Orthorhombic Cu3Ga2Sn from first principles

Cu3Ga2Sn was derived from Cu3In2Sn (Amm2; itself made from In by substitution) by replacing In by Ga.

Method
We optimised the atoms and lattice with plane-wave r2SCAN in VASP, keeping the symmetry. We then ran RPA@r2SCAN (VASP) on the result. For comparison we relaxed it with PBEsol (VASP) and the machine-learned potential PET-OMAD-S.

Computing times, on virtual CPUs of a shared AMD EPYC server
Method | k-points | One run
r2SCAN (VASP) | 10×10×10 | not given
r2SCAN (GPAW) | 10×10×10 | 5.7 min on 8 CPUs
PBEsol (VASP) | 10×10×10 | not given
RPA@r2SCAN (VASP) | n/a | not given
PET-OMAD-S | n/a | under 1 s on 1 CPU
One run is the wall time to compute the 6-atom cell from scratch, at fixed geometry with those k-points, plus any analysis of its bands, orbitals and charges, which differs between methods. The RPA's time for a cell covers about twenty starts of its program, on the primitive cell and several k-meshes, which count as one run.

A machine-learned potential finds that this structure, once disturbed, distorts and gains at least 88 meV per atom. The RPA's numerical error is about 5 meV per atom in a crystal with a clear gap and 15 in one without, or at times three times that, so it doesn't resolve smaller differences. The density of states is a broadened average over interpolated bands, and can be 20% or more from the value at the Fermi level itself.

Properties
Method | Formation energy (eV/atom) | Volume per atom (Å³) | Density of states at E_F (states/eV per atom)
r2SCAN | 0.113 | 15.47 | 0.36
PBEsol | 0.046 | 15.19 | 0.37
RPA@r2SCAN | 0.045 | n/a | n/a
PET-OMAD-S | 0.038 | 15.15 | n/a

It has no band gap in r2SCAN.

Stability
At 0 K, PET-OMAD-S finds it unstable against strain. In r2SCAN it is unstable against its elements.

Structure
The crystal is orthorhombic (Amm2). Its primitive cell in extended XYZ format, in Å:
6
Lattice="3.933 0 0 0 1.9694 5.9912 0 -1.9694 5.9912" pbc="T T T"
Cu 0 0 0.014
Cu 1.967 0 6.042
Cu 1.967 0 10.376
Ga 1.967 0 1.701
Ga 0 0 7.76
Sn 0 0 4.063